Relaxed structures: Sc2AlN3

Films of Sc2AlN3 with (001) faces were cut to different thicknesses. Each has the bulk's composition, and bare surfaces. The in-plane lattice was held at the bulk's, and all atoms relaxed.

The (001) surface of Sc2AlN3 (I4/mmm), 6.5 Å film, relaxed in PBEsol (VASP):
6
Lattice="3.0987 0 0 0 3.0987 0 0 0 17.2274" pbc="T T F"
Sc 1.549 1.549 6.548
N 0 0 6.584
Al 0 0 8.614
N 1.549 1.549 8.614
N 0 0 10.644
Sc 1.549 1.549 10.68

The (001) surface of Sc2AlN3 (I4/mmm), 13.0 Å film, relaxed in PBEsol (VASP):
12
Lattice="3.0987 0 0 0 3.0987 0 0 0 23.7133" pbc="T T F"
Sc 1.549 1.549 6.549
N 0 0 6.589
Al 0 0 8.616
N 1.549 1.549 8.619
N 0 0 10.687
Sc 1.549 1.549 10.73
Sc 0 0 12.983
N 1.549 1.549 13.026
N 0 0 15.094
Al 1.549 1.549 15.097
N 1.549 1.549 17.124
Sc 0 0 17.164

The (001) surface of Sc2AlN3 (I4/mmm), 19.5 Å film, relaxed in PBEsol (VASP):
18
Lattice="3.0987 0 0 0 3.0987 0 0 0 30.1991" pbc="T T F"
Sc 1.549 1.549 6.547
N 0 0 6.587
Al 0 0 8.615
N 1.549 1.549 8.617
N 0 0 10.685
Sc 1.549 1.549 10.729
Sc 0 0 12.985
N 1.549 1.549 13.027
N 0 0 15.1
Al 1.549 1.549 15.1
Sc 0 0 17.214
N 1.549 1.549 17.172
N 0 0 19.514
Sc 1.549 1.549 19.47
Al 0 0 21.584
N 1.549 1.549 21.582
N 0 0 23.612
Sc 1.549 1.549 23.652
